Crystal record: In3GaC6N12 (R3)

In3GaC6N12 was modelled from Ga2C3N6 (R-3c) by replacing 75% of the Ga by In in an ordered pattern.

Method
Structure relaxed by PBEsol in our DFT code. Also run on that structure: the hybrid HSE06@PBE (GPAW).

Computing times, on virtual CPUs of a shared Intel Xeon (Granite Rapids) server
Method | k-points | One run
PBEsol (our DFT code) | 4×4×4 | 1.8 min on 1 CPU
HSE06@PBE (GPAW) | 2×2×2 | not given
One run is the wall time to compute the 22-atom cell from scratch, at fixed geometry with those k-points, plus any analysis of its bands, orbitals and charges, which differs between methods.

The formation energy's elemental references include diamond-cubic C.

Structure
data_In3GaC6N12
_symmetry_space_group_name_H-M 'R3'
_symmetry_Int_Tables_number 146
_cell_length_a 5.97
_cell_length_b 5.97
_cell_length_c 28.662
_cell_angle_alpha 90
_cell_angle_beta 90
_cell_angle_gamma 120
loop_
_atom_site_label
_atom_site_fract_x
_atom_site_fract_y
_atom_site_fract_z
C1 0.6615 0.0367 0.0847
C2 0.3196 0.0146 0.2489
N1 0.6056 0.0059 0.0432
N2 0.35 0.0772 0.2076
N3 0.0501 0.3273 0.2901
N4 0.3566 0.2786 0.1261
In1 0 0 0.3359
Ga1 0 0 0.836
In2 0 0 0.6629
In3 0 0 0.1638

In has 6 N at 2.19 to 2.28 Å; Ga has 6 N at 2.06 to 2.11 Å.

Properties
Property | PBEsol | HSE06@PBE
Band gap (eV) | 2.06 | 3.22
Formation energy (eV/atom) | 0.015 | n/a
Volume per atom (Å³) | 13.41 | n/a
Mean static permittivity | 10.3 | n/a
Long-wavelength refractive index | 2.07 | n/a

In PBEsol the valence edge is mainly N p; the conduction edge is mainly N p, C p and In s.

Stability
At 0 K, PBEsol finds no imaginary vibration at the zone centre. Its PBEsol energy of mixing from Ga2C3N6 and In2C3N6 in the R-3c structure is +7 meV/atom.